Relaxed structures: TiIrO4

In TiIrO4, one O atom in 16 (next to 2 Ir and 1 Ti) was replaced by H, N or F. All runs used one cell of 24 atoms, in which the atoms and the lattice relaxed.

H substituting for O (next to 2 Ir and 1 Ti) in TiIrO4 (Cmmm), 1 in 16, relaxed in r2SCAN:
{"group": "Imm2", "cell": {"a": 6.458, "b": 12.082, "c": 6.494}, "sites": [["H", "2b", 0, 0.5, 0.3274], ["Ir", "4d", 0, 0.1266, 0.4977], ["Ir", "4d", 0, 0.3818, 0.4987], ["O", "2a", 0, 0, 0.3051], ["O", "2a", 0, 0, 0.6939], ["O", "2b", 0, 0.5, 0.7022], ["O", "4d", 0, 0.2526, 0.6899], ["O", "4d", 0, 0.2542, 0.3026], ["O", "8e", 0.1921, 0.1247, 0.9993], ["O", "8e", 0.1931, 0.3769, 0.003], ["Ti", "2a", 0, 0, 0.9944], ["Ti", "2b", 0, 0.5, 0.987], ["Ti", "4d", 0, 0.2478, 0.0015]]}

H substituting for O (next to 2 Ir and 1 Ti) in TiIrO4 (Cmmm), 1 in 16, relaxed in PBEsol:
{"group": "Imm2", "cell": {"a": 6.435, "b": 12.051, "c": 6.468}, "sites": [["H", "2b", 0, 0.5, 0.6746], ["Ir", "4d", 0, 0.1269, 0.5025], ["Ir", "4d", 0, 0.3824, 0.5009], ["O", "2a", 0, 0, 0.3075], ["O", "2a", 0, 0, 0.695], ["O", "2b", 0, 0.5, 0.2974], ["O", "4d", 0, 0.2528, 0.3107], ["O", "4d", 0, 0.2547, 0.6964], ["O", "8e", 0.1929, 0.1248, 0.0008], ["O", "8e", 0.1937, 0.3769, 0.9971], ["Ti", "2a", 0, 0, 0.0048], ["Ti", "2b", 0, 0.5, 0.0099], ["Ti", "4d", 0, 0.2476, 0.9991]]}

N substituting for O (next to 2 Ir and 1 Ti) in TiIrO4 (Cmmm), 1 in 16, relaxed in r2SCAN:
{"group": "Imm2", "cell": {"a": 6.434, "b": 12.232, "c": 6.493}, "sites": [["Ir", "4d", 0, 0.1254, 0.5008], ["Ir", "4d", 0, 0.3777, 0.507], ["N", "2b", 0, 0.5, 0.6836], ["O", "2a", 0, 0, 0.306], ["O", "2a", 0, 0, 0.6952], ["O", "2b", 0, 0.5, 0.3068], ["O", "4d", 0, 0.2481, 0.302], ["O", "4d", 0, 0.2505, 0.6951], ["O", "8e", 0.192, 0.1255, 0.9965], ["O", "8e", 0.1932, 0.3758, 0.9991], ["Ti", "2a", 0, 0, 0.9973], ["Ti", "2b", 0, 0.5, 0.0083], ["Ti", "4d", 0, 0.2496, 0.0053]]}

N substituting for O (next to 2 Ir and 1 Ti) in TiIrO4 (Cmmm), 1 in 16, relaxed in PBEsol:
{"group": "Imm2", "cell": {"a": 6.412, "b": 12.206, "c": 6.472}, "sites": [["Ir", "4d", 0, 0.1254, 0.5009], ["Ir", "4d", 0, 0.3774, 0.5065], ["N", "2b", 0, 0.5, 0.6839], ["O", "2a", 0, 0, 0.3066], ["O", "2a", 0, 0, 0.694], ["O", "2b", 0, 0.5, 0.308], ["O", "4d", 0, 0.248, 0.3029], ["O", "4d", 0, 0.2505, 0.6949], ["O", "8e", 0.1924, 0.1256, 0.9968], ["O", "8e", 0.1936, 0.3758, 0.9991], ["Ti", "2a", 0, 0, 0.9984], ["Ti", "2b", 0, 0.5, 0.0063], ["Ti", "4d", 0, 0.2498, 0.0044]]}

F substituting for O (next to 2 Ir and 1 Ti) in TiIrO4 (Cmmm), 1 in 16, relaxed in r2SCAN:
{"group": "Imm2", "cell": {"a": 6.432, "b": 12.26, "c": 6.52}, "sites": [["F", "2b", 0, 0.5, 0.2961], ["Ir", "4d", 0, 0.1241, 0.5022], ["Ir", "4d", 0, 0.3707, 0.5035], ["O", "2a", 0, 0, 0.3072], ["O", "2a", 0, 0, 0.6982], ["O", "2b", 0, 0.5, 0.6903], ["O", "4d", 0, 0.248, 0.3069], ["O", "4d", 0, 0.2495, 0.6957], ["O", "8e", 0.1915, 0.3763, 0.0015], ["O", "8e", 0.1918, 0.1254, 0.0004], ["Ti", "2a", 0, 0, 0.0003], ["Ti", "2b", 0, 0.5, 0.9727], ["Ti", "4d", 0, 0.2496, 0.0055]]}

F substituting for O (next to 2 Ir and 1 Ti) in TiIrO4 (Cmmm), 1 in 16, relaxed in PBEsol:
{"group": "Imm2", "cell": {"a": 6.409, "b": 12.231, "c": 6.502}, "sites": [["F", "2b", 0, 0.5, 0.7031], ["Ir", "4d", 0, 0.1241, 0.4976], ["Ir", "4d", 0, 0.3708, 0.4965], ["O", "2a", 0, 0, 0.3024], ["O", "2a", 0, 0, 0.6919], ["O", "2b", 0, 0.5, 0.3111], ["O", "4d", 0, 0.2481, 0.6923], ["O", "4d", 0, 0.2496, 0.3051], ["O", "8e", 0.1919, 0.3763, 0.9986], ["O", "8e", 0.1924, 0.1253, 0.9996], ["Ti", "2a", 0, 0, 0.9994], ["Ti", "2b", 0, 0.5, 0.0275], ["Ti", "4d", 0, 0.2497, 0.9943]]}
